Monoclinic VPtSSe3 from first principles

The starting structure is that of PtSe2 (P-3m1), with 1/2 of the Pt replaced by V and 1/4 of the Se replaced by S in one ordered arrangement.

Structure relaxed by rVV10 in a DFT program. Relaxed separately: r2SCAN+D3(BJ).

Computing times, on virtual CPUs of a shared AMD EPYC server
Method | k-points | One run
rVV10 | 9×6×9 | 2.6 min on 8 CPUs
r2SCAN+D3(BJ) | 9×6×9 | 3.4 min on 4 CPUs
HSE12s | 5×3×5 | 3.2 min on 8 CPUs
HSE06+D3(BJ) | 5×3×5 | 2.6 min on 8 CPUs
One run is the wall time to compute the 12-atom cell from scratch, at fixed geometry with those k-points, plus any analysis of its bands, orbitals and charges, which differs between methods.

The formation energy's elemental references include the S8 molecule. The density of states is a broadened average over interpolated bands, and can be 20% or more from the value at the Fermi level itself. Bulk VPtSSe3 was computed with parallel spins. At its relaxed geometry under rVV10, the lower of two antiparallel starts ends within 15 meV per magnetic atom, so the true order is left open. The geometry comes from the rVV10 functional, which tends to make lattice constants too large, by up to about 3%. A review of the runs doubts the band gap from r2SCAN+D3(BJ), as this method may have relaxed the cell to another structure than the given one.

The crystal is monoclinic (Cm). Its primitive cell in POSCAR format:
VPtSSe3
1.0
0 3.6166 0
-1.7588 0 5.745
10.4165 -1.8083 5.6899
S V Se Pt
2 2 6 2
Direct
0.6805 0.6766 0.3609
0.0691 0.6007 0.1381
0.0039 0.9276 0.0077
0.2429 0.716 0.4859
0.1889 0.1469 0.3778
0.5622 0.0969 0.1245
0.4321 0.8924 0.8643
0.8016 0.8858 0.6032
0.948 0.3613 0.8961
0.3189 0.3869 0.6379
0.5053 0.5111 0.0107
0.7465 0.2979 0.493

Property | Method and value
Formation energy (eV/atom) | rVV10 gives −0.503, r2SCAN+D3(BJ) gives −0.640
Spin moment per atom (μB) | rVV10 gives 0.16, r2SCAN+D3(BJ) gives 0.17
Volume per atom (Å³) | rVV10 gives 21.05, r2SCAN+D3(BJ) gives 20.37
Density of states within 0.4 eV of E_F (states/eV per atom) | rVV10 gives 0.45

It has no band gap in rVV10.